Relaxed structures: HfSSe

Biaxial strain was applied to HfSSe in the (0001) plane. Positive strain is tensile. The atoms and the rest of the lattice relaxed, so that the only stress is the imposed one.

HfSSe (P3m1), -1.2% biaxial strain in the (0001) plane, relaxed in PBE+D3(BJ) (GPAW):
{"group": "P3m1", "cell": {"a": 3.616, "c": 5.939}, "sites": [["Hf", "1c", "2/3", "1/3", 0.9876], ["S", "1b", "1/3", "2/3", 0.7468], ["Se", "1a", 0, 0, 0.2656]]}

HfSSe (P3m1), -2.4% biaxial strain in the (0001) plane, relaxed in PBE+D3(BJ) (GPAW):
{"group": "P3m1", "cell": {"a": 3.572, "c": 5.964}, "sites": [["Hf", "1c", "2/3", "1/3", 0.9879], ["S", "1b", "1/3", "2/3", 0.7445], ["Se", "1a", 0, 0, 0.2676]]}

HfSSe (P3m1), -3.6% biaxial strain in the (0001) plane, relaxed in PBE+D3(BJ) (GPAW):
{"group": "P3m1", "cell": {"a": 3.528, "c": 5.987}, "sites": [["Hf", "1c", "2/3", "1/3", 0.988], ["S", "1b", "1/3", "2/3", 0.7421], ["Se", "1a", 0, 0, 0.2699]]}

HfSSe (P3m1), -3.6% biaxial strain in the (0001) plane, other dimensions held, relaxed in PBE+D3(BJ) (GPAW):
{"group": "P3m1", "cell": {"a": 3.528, "c": 5.913}, "sites": [["Hf", "1c", "2/3", "1/3", 0.9879], ["S", "1b", "1/3", "2/3", 0.7393], ["Se", "1a", 0, 0, 0.2727]]}
